Computed properties of Ni3Zn3Pb2 (Pmm2)

This crystal was derived from Ni3Zn3Sn2 (Pmm2; itself made from Cu3Sn by substitution) by replacing Sn by Pb.

Method
Structure relaxed by PBE in the program VASP. Relaxed separately: the machine-learned potential MACE-MPA-0.

Computing times, on virtual CPUs of a shared server
Method | k-points | One run
PBE (VASP) | 9×7×8 | 2.8 min on 6 CPUs
rSCAN (VASP) | 9×7×8 | 12 min on 6 CPUs
MACE-MPA-0 | n/a | under 1 s on 1 CPU
One run is the wall time to compute the 8-atom cell from scratch, at fixed geometry with those k-points, plus any analysis of its bands, orbitals and charges, which differs between methods.

The cell's proportions changed by 34% as it relaxed. The density of states is a broadened average over interpolated bands, and can be 20% or more from the value at the Fermi level itself. The properties listed below are for a state with no moment on Ni.

Structure
The crystal is orthorhombic (Pmm2). Its primitive cell in fractional coordinates:
a, b, c = 4.152, 5.374, 6.179 Å; α, β, γ = 90°, 90°, 90°
Ni 0.5 0 0.2373
Ni 0 0.7612 0.1303
Ni 0 0.2388 0.1303
Zn 0.5 0.7573 0.8979
Zn 0.5 0.2427 0.8979
Zn 0 0.5 0.7935
Pb 0.5 0.5 0.36
Pb 0 0 0.5526

Stability
At 0 K, MACE-MPA-0 finds no imaginary vibration in a supercell of 64 atoms. In PBE it is unstable against its elements.

Properties
Formation energy (eV/atom): PBE gives 0.066, MACE-MPA-0 gives 0.075
Volume per atom (Å³): PBE gives 17.23, MACE-MPA-0 gives 17.28
Bulk modulus (GPa): MACE-MPA-0 gives 57
Density of states at E_F (states/eV per atom): PBE gives 0.57

It has no band gap in PBE.